Relaxed structures: TiRuAl

A uniaxial stress strained TiRuAl along [001]. Positive strain is tensile. Indices refer to the conventional cell of the ordered crystal (Amm2). On the hexagonal axes of the simpler crystal in which Al and Ru aren't told apart, [001] is of the type <10-10>. The atoms and the rest of the lattice relaxed, so that the only stress is the imposed one.

TiRuAl (Amm2), relaxed in PBEsol (VASP):
{"group": "Amm2", "cell": {"a": 7.985, "b": 5.194, "c": 8.769}, "sites": [["Al", "4c", 0.2526, 0, 0.0072], ["Al", "4d", 0, 0.2417, 0.4117], ["Ru", "2a", 0, 0, 0.1691], ["Ru", "2b", 0.5, 0, 0.8357], ["Ru", "4e", 0.5, 0.2451, 0.5879], ["Ti", "4c", 0.2191, 0, 0.6644], ["Ti", "4c", 0.3225, 0, 0.3265]]}

TiRuAl (Amm2), relaxed in rev-vdW-DF2 (CP2K):
{"group": "Amm2", "cell": {"a": 8.017, "b": 5.228, "c": 8.838}, "sites": [["Al", "4c", 0.252, 0, 0.0066], ["Al", "4d", 0, 0.2413, 0.4119], ["Ru", "2a", 0, 0, 0.1694], ["Ru", "2b", 0.5, 0, 0.8359], ["Ru", "4e", 0.5, 0.2449, 0.5883], ["Ti", "4c", 0.2178, 0, 0.6644], ["Ti", "4c", 0.3224, 0, 0.3262]]}

TiRuAl (Amm2), -3% uniaxial strain along [001], relaxed in r2SCAN (VASP):
{"group": "Amm2", "cell": {"a": 8.083, "b": 5.271, "c": 8.554}, "sites": [["Al", "4c", 0.252, 0, 0.0062], ["Al", "4d", 0, 0.2417, 0.4133], ["Ru", "2a", 0, 0, 0.169], ["Ru", "2b", 0.5, 0, 0.8335], ["Ru", "4e", 0.5, 0.2462, 0.5869], ["Ti", "4c", 0.2143, 0, 0.6631], ["Ti", "4c", 0.3194, 0, 0.3292]]}

TiRuAl (Amm2), -3% uniaxial strain along [001], relaxed in PBEsol (VASP):
{"group": "Amm2", "cell": {"a": 8.067, "b": 5.243, "c": 8.506}, "sites": [["Al", "4c", 0.2519, 0, 0.0068], ["Al", "4d", 0, 0.2416, 0.4129], ["Ru", "2a", 0, 0, 0.1685], ["Ru", "2b", 0.5, 0, 0.8338], ["Ru", "4e", 0.5, 0.246, 0.5863], ["Ti", "4c", 0.2171, 0, 0.6635], ["Ti", "4c", 0.3213, 0, 0.3293]]}

TiRuAl (Amm2), -3% uniaxial strain along [001], relaxed in rev-vdW-DF2 (CP2K):
{"group": "Amm2", "cell": {"a": 8.099, "b": 5.279, "c": 8.573}, "sites": [["Al", "4c", 0.2514, 0, 0.0063], ["Al", "4d", 0, 0.2412, 0.4133], ["Ru", "2a", 0, 0, 0.1688], ["Ru", "2b", 0.5, 0, 0.8339], ["Ru", "4e", 0.5, 0.2458, 0.5864], ["Ti", "4c", 0.2161, 0, 0.6637], ["Ti", "4c", 0.3214, 0, 0.329]]}

TiRuAl (Amm2), -1.5% uniaxial strain along [001], relaxed in r2SCAN (VASP):
{"group": "Amm2", "cell": {"a": 8.039, "b": 5.247, "c": 8.686}, "sites": [["Al", "4c", 0.2525, 0, 0.0064], ["Al", "4d", 0, 0.2417, 0.4129], ["Ru", "2a", 0, 0, 0.1694], ["Ru", "2b", 0.5, 0, 0.8346], ["Ru", "4e", 0.5, 0.2457, 0.5876], ["Ti", "4c", 0.2157, 0, 0.6634], ["Ti", "4c", 0.3199, 0, 0.3276]]}

TiRuAl (Amm2), -1.5% uniaxial strain along [001], relaxed in PBEsol (VASP):
{"group": "Amm2", "cell": {"a": 8.025, "b": 5.218, "c": 8.637}, "sites": [["Al", "4c", 0.2523, 0, 0.007], ["Al", "4d", 0, 0.2416, 0.4124], ["Ru", "2a", 0, 0, 0.1688], ["Ru", "2b", 0.5, 0, 0.8348], ["Ru", "4e", 0.5, 0.2456, 0.5871], ["Ti", "4c", 0.2184, 0, 0.6639], ["Ti", "4c", 0.3219, 0, 0.3279]]}

TiRuAl (Amm2), -1.5% uniaxial strain along [001], relaxed in rev-vdW-DF2 (CP2K):
{"group": "Amm2", "cell": {"a": 8.058, "b": 5.252, "c": 8.705}, "sites": [["Al", "4c", 0.2517, 0, 0.0064], ["Al", "4d", 0, 0.2412, 0.4126], ["Ru", "2a", 0, 0, 0.1691], ["Ru", "2b", 0.5, 0, 0.8349], ["Ru", "4e", 0.5, 0.2454, 0.5873], ["Ti", "4c", 0.2173, 0, 0.664], ["Ti", "4c", 0.3219, 0, 0.3276]]}

TiRuAl (Amm2), +1.5% uniaxial strain along [001], relaxed in r2SCAN (VASP):
{"group": "Amm2", "cell": {"a": 7.958, "b": 5.199, "c": 8.95}, "sites": [["Al", "4c", 0.2533, 0, 0.0067], ["Al", "4d", 0, 0.2418, 0.4116], ["Ru", "2a", 0, 0, 0.1701], ["Ru", "2b", 0.5, 0, 0.8365], ["Ru", "4e", 0.5, 0.2445, 0.5893], ["Ti", "4c", 0.2168, 0, 0.6642], ["Ti", "4c", 0.3209, 0, 0.3249]]}

TiRuAl (Amm2), +1.5% uniaxial strain along [001], relaxed in PBEsol (VASP):
{"group": "Amm2", "cell": {"a": 7.946, "b": 5.17, "c": 8.9}, "sites": [["Al", "4c", 0.2529, 0, 0.0073], ["Al", "4d", 0, 0.2418, 0.4107], ["Ru", "2a", 0, 0, 0.1694], ["Ru", "2b", 0.5, 0, 0.8366], ["Ru", "4e", 0.5, 0.2447, 0.5889], ["Ti", "4c", 0.2191, 0, 0.6648], ["Ti", "4c", 0.3232, 0, 0.3252]]}

TiRuAl (Amm2), +1.5% uniaxial strain along [001], relaxed in rev-vdW-DF2 (CP2K):
{"group": "Amm2", "cell": {"a": 7.98, "b": 5.202, "c": 8.971}, "sites": [["Al", "4c", 0.2524, 0, 0.0067], ["Al", "4d", 0, 0.2416, 0.4109], ["Ru", "2a", 0, 0, 0.1697], ["Ru", "2b", 0.5, 0, 0.8368], ["Ru", "4e", 0.5, 0.2445, 0.5894], ["Ti", "4c", 0.2178, 0, 0.6647], ["Ti", "4c", 0.3229, 0, 0.3251]]}

TiRuAl (Amm2), +3% uniaxial strain along [001], relaxed in r2SCAN (VASP):
{"group": "Amm2", "cell": {"a": 7.922, "b": 5.174, "c": 9.083}, "sites": [["Al", "4c", 0.2537, 0, 0.0067], ["Al", "4d", 0, 0.242, 0.4106], ["Ru", "2a", 0, 0, 0.1703], ["Ru", "2b", 0.5, 0, 0.8374], ["Ru", "4e", 0.5, 0.244, 0.5904], ["Ti", "4c", 0.2165, 0, 0.6646], ["Ti", "4c", 0.3214, 0, 0.3238]]}

TiRuAl (Amm2), +3% uniaxial strain along [001], relaxed in PBEsol (VASP):
{"group": "Amm2", "cell": {"a": 7.909, "b": 5.146, "c": 9.032}, "sites": [["Al", "4c", 0.2532, 0, 0.0074], ["Al", "4d", 0, 0.2421, 0.4096], ["Ru", "2a", 0, 0, 0.1696], ["Ru", "2b", 0.5, 0, 0.8375], ["Ru", "4e", 0.5, 0.2442, 0.59], ["Ti", "4c", 0.2186, 0, 0.6654], ["Ti", "4c", 0.3238, 0, 0.3241]]}

TiRuAl (Amm2), +3% uniaxial strain along [001], relaxed in rev-vdW-DF2 (CP2K):
{"group": "Amm2", "cell": {"a": 7.944, "b": 5.177, "c": 9.103}, "sites": [["Al", "4c", 0.2526, 0, 0.0068], ["Al", "4d", 0, 0.2418, 0.4098], ["Ru", "2a", 0, 0, 0.1699], ["Ru", "2b", 0.5, 0, 0.8376], ["Ru", "4e", 0.5, 0.244, 0.5905], ["Ti", "4c", 0.2172, 0, 0.6651], ["Ti", "4c", 0.3234, 0, 0.324]]}

TiRuAl (Amm2), +3% uniaxial strain along [001], other dimensions held, relaxed in r2SCAN (VASP):
{"group": "Amm2", "cell": {"a": 7.998, "b": 5.223, "c": 9.083}, "sites": [["Al", "4c", 0.2537, 0, 0.0074], ["Al", "4d", 0, 0.2421, 0.4107], ["Ru", "2a", 0, 0, 0.1701], ["Ru", "2b", 0.5, 0, 0.8376], ["Ru", "4e", 0.5, 0.245, 0.5898], ["Ti", "4c", 0.2217, 0, 0.6646], ["Ti", "4c", 0.3219, 0, 0.3237]]}

TiRuAl (Amm2), +3% uniaxial strain along [001], other dimensions held, relaxed in PBEsol (VASP):
{"group": "Amm2", "cell": {"a": 7.985, "b": 5.194, "c": 9.032}, "sites": [["Al", "4c", 0.2533, 0, 0.0081], ["Al", "4d", 0, 0.2422, 0.4095], ["Ru", "2a", 0, 0, 0.1692], ["Ru", "2b", 0.5, 0, 0.8378], ["Ru", "4e", 0.5, 0.2451, 0.5895], ["Ti", "4c", 0.2238, 0, 0.6654], ["Ti", "4c", 0.3245, 0, 0.3241]]}

TiRuAl (Amm2), +3% uniaxial strain along [001], other dimensions held, relaxed in rev-vdW-DF2 (CP2K):
{"group": "Amm2", "cell": {"a": 8.018, "b": 5.227, "c": 9.103}, "sites": [["Al", "4c", 0.2527, 0, 0.0075], ["Al", "4d", 0, 0.2419, 0.4097], ["Ru", "2a", 0, 0, 0.1696], ["Ru", "2b", 0.5, 0, 0.8379], ["Ru", "4e", 0.5, 0.2449, 0.5899], ["Ti", "4c", 0.2225, 0, 0.6653], ["Ti", "4c", 0.3242, 0, 0.3238]]}
